Relaxed structures: Sc5Ru4Rh

In Sc5Ru4Rh, one Sc atom in 20 (site 2 of 3) was replaced by Zr or Nb. All runs used one cell of 40 atoms, in which the atoms and the lattice relaxed.

Sc5Ru4Rh (P4/mmm), relaxed in r2SCAN+SOC:
{"group": "P4/mmm", "cell": {"a": 3.197, "c": 15.97}, "sites": [["Rh", "1d", 0.5, 0.5, 0.5], ["Ru", "2h", 0.5, 0.5, 0.1], ["Ru", "2h", 0.5, 0.5, 0.3006], ["Sc", "1a", 0, 0, 0], ["Sc", "2g", 0, 0, 0.1995], ["Sc", "2g", 0, 0, 0.3969]]}

Zr substituting for Sc (site 2 of 3) in Sc5Ru4Rh (P4/mmm), 1 in 20, relaxed in r2SCAN:
{"group": "I4mm", "cell": {"a": 6.401, "c": 31.964}, "sites": [["Rh", "8c", 0.2496, 0.2496, 0.75], ["Ru", "8c", 0.2489, 0.2489, 0.1502], ["Ru", "8c", 0.249, 0.249, 0.0501], ["Ru", "8c", 0.2499, 0.2499, 0.4499], ["Ru", "8c", 0.25, 0.25, 0.3497], ["Sc", "2a", 0, 0, 0.1995], ["Sc", "2a", 0, 0, 0.3018], ["Sc", "2a", 0, 0, 0.4003], ["Sc", "2a", 0, 0, 0.4997], ["Sc", "2a", 0, 0, 0.5997], ["Sc", "2a", 0, 0, 0.6987], ["Sc", "2a", 0, 0, 0.8016], ["Sc", "2a", 0, 0, 0.9], ["Sc", "2a", 0, 0, 0.999], ["Sc", "4b", 0, 0.5, 0.0997], ["Sc", "4b", 0, 0.5, 0.1987], ["Sc", "4b", 0, 0.5, 0.3016], ["Sc", "4b", 0, 0.5, 0.4002], ["Sc", "4b", 0, 0.5, 0.4998], ["Zr", "2a", 0, 0, 0.0995]]}

Zr substituting for Sc (site 2 of 3) in Sc5Ru4Rh (P4/mmm), 1 in 20, relaxed in PBEsol:
{"group": "I4mm", "cell": {"a": 6.347, "c": 31.706}, "sites": [["Rh", "8c", 0.2496, 0.2496, 0.75], ["Ru", "8c", 0.249, 0.249, 0.1502], ["Ru", "8c", 0.2491, 0.2491, 0.0501], ["Ru", "8c", 0.2499, 0.2499, 0.4499], ["Ru", "8c", 0.2499, 0.2499, 0.3498], ["Sc", "2a", 0, 0, 0.1996], ["Sc", "2a", 0, 0, 0.3017], ["Sc", "2a", 0, 0, 0.4003], ["Sc", "2a", 0, 0, 0.4997], ["Sc", "2a", 0, 0, 0.5998], ["Sc", "2a", 0, 0, 0.6988], ["Sc", "2a", 0, 0, 0.8015], ["Sc", "2a", 0, 0, 0.9], ["Sc", "2a", 0, 0, 0.999], ["Sc", "4b", 0, 0.5, 0.0998], ["Sc", "4b", 0, 0.5, 0.1988], ["Sc", "4b", 0, 0.5, 0.3015], ["Sc", "4b", 0, 0.5, 0.4002], ["Sc", "4b", 0, 0.5, 0.4998], ["Zr", "2a", 0, 0, 0.0995]]}

Zr substituting for Sc (site 2 of 3) in Sc5Ru4Rh (P4/mmm), 1 in 20, relaxed in r2SCAN+SOC:
{"group": "I4mm", "cell": {"a": 6.401, "c": 31.965}, "sites": [["Rh", "8c", 0.2496, 0.2496, 0.75], ["Ru", "8c", 0.2489, 0.2489, 0.1502], ["Ru", "8c", 0.249, 0.249, 0.0501], ["Ru", "8c", 0.2499, 0.2499, 0.4499], ["Ru", "8c", 0.25, 0.25, 0.3497], ["Sc", "2a", 0, 0, 0.1995], ["Sc", "2a", 0, 0, 0.3018], ["Sc", "2a", 0, 0, 0.4003], ["Sc", "2a", 0, 0, 0.4997], ["Sc", "2a", 0, 0, 0.5997], ["Sc", "2a", 0, 0, 0.6987], ["Sc", "2a", 0, 0, 0.8016], ["Sc", "2a", 0, 0, 0.9], ["Sc", "2a", 0, 0, 0.999], ["Sc", "4b", 0, 0.5, 0.0997], ["Sc", "4b", 0, 0.5, 0.1987], ["Sc", "4b", 0, 0.5, 0.3016], ["Sc", "4b", 0, 0.5, 0.4002], ["Sc", "4b", 0, 0.5, 0.4998], ["Zr", "2a", 0, 0, 0.0995]]}

Nb substituting for Sc (site 2 of 3) in Sc5Ru4Rh (P4/mmm), 1 in 20, relaxed in r2SCAN:
{"group": "I4mm", "cell": {"a": 6.391, "c": 31.894}, "sites": [["Nb", "2a", 0, 0, 0.0993], ["Rh", "8c", 0.2493, 0.2493, 0.7496], ["Ru", "8c", 0.2447, 0.2447, 0.0512], ["Ru", "8c", 0.2452, 0.2452, 0.1492], ["Ru", "8c", 0.2496, 0.2496, 0.4503], ["Ru", "8c", 0.2499, 0.2499, 0.3497], ["Sc", "2a", 0, 0, 0.199], ["Sc", "2a", 0, 0, 0.3016], ["Sc", "2a", 0, 0, 0.4004], ["Sc", "2a", 0, 0, 0.4999], ["Sc", "2a", 0, 0, 0.5997], ["Sc", "2a", 0, 0, 0.6984], ["Sc", "2a", 0, 0, 0.8015], ["Sc", "2a", 0, 0, 0.9002], ["Sc", "2a", 0, 0, 0.9994], ["Sc", "4b", 0, 0.5, 0.0001], ["Sc", "4b", 0, 0.5, 0.0997], ["Sc", "4b", 0, 0.5, 0.1984], ["Sc", "4b", 0, 0.5, 0.3015], ["Sc", "4b", 0, 0.5, 0.4004]]}

Nb substituting for Sc (site 2 of 3) in Sc5Ru4Rh (P4/mmm), 1 in 20, relaxed in PBEsol:
{"group": "I4mm", "cell": {"a": 6.338, "c": 31.641}, "sites": [["Nb", "2a", 0, 0, 0.0993], ["Rh", "8c", 0.2493, 0.2493, 0.7496], ["Ru", "8c", 0.2449, 0.2449, 0.0512], ["Ru", "8c", 0.2454, 0.2454, 0.1492], ["Ru", "8c", 0.2496, 0.2496, 0.4503], ["Ru", "8c", 0.2499, 0.2499, 0.3497], ["Sc", "2a", 0, 0, 0.1991], ["Sc", "2a", 0, 0, 0.3015], ["Sc", "2a", 0, 0, 0.4004], ["Sc", "2a", 0, 0, 0.5], ["Sc", "2a", 0, 0, 0.5997], ["Sc", "2a", 0, 0, 0.6985], ["Sc", "2a", 0, 0, 0.8015], ["Sc", "2a", 0, 0, 0.9002], ["Sc", "2a", 0, 0, 0.9993], ["Sc", "4b", 0, 0.5, 0.0001], ["Sc", "4b", 0, 0.5, 0.0997], ["Sc", "4b", 0, 0.5, 0.1985], ["Sc", "4b", 0, 0.5, 0.3014], ["Sc", "4b", 0, 0.5, 0.4004]]}

Nb substituting for Sc (site 2 of 3) in Sc5Ru4Rh (P4/mmm), 1 in 20, relaxed in r2SCAN+SOC:
{"group": "I4mm", "cell": {"a": 6.392, "c": 31.895}, "sites": [["Nb", "2a", 0, 0, 0.0993], ["Rh", "8c", 0.2493, 0.2493, 0.7496], ["Ru", "8c", 0.2447, 0.2447, 0.0512], ["Ru", "8c", 0.2452, 0.2452, 0.1492], ["Ru", "8c", 0.2496, 0.2496, 0.4503], ["Ru", "8c", 0.2499, 0.2499, 0.3497], ["Sc", "2a", 0, 0, 0.199], ["Sc", "2a", 0, 0, 0.3016], ["Sc", "2a", 0, 0, 0.4004], ["Sc", "2a", 0, 0, 0.4999], ["Sc", "2a", 0, 0, 0.5997], ["Sc", "2a", 0, 0, 0.6984], ["Sc", "2a", 0, 0, 0.8015], ["Sc", "2a", 0, 0, 0.9002], ["Sc", "2a", 0, 0, 0.9994], ["Sc", "4b", 0, 0.5, 0.0001], ["Sc", "4b", 0, 0.5, 0.0997], ["Sc", "4b", 0, 0.5, 0.1984], ["Sc", "4b", 0, 0.5, 0.3015], ["Sc", "4b", 0, 0.5, 0.4004]]}
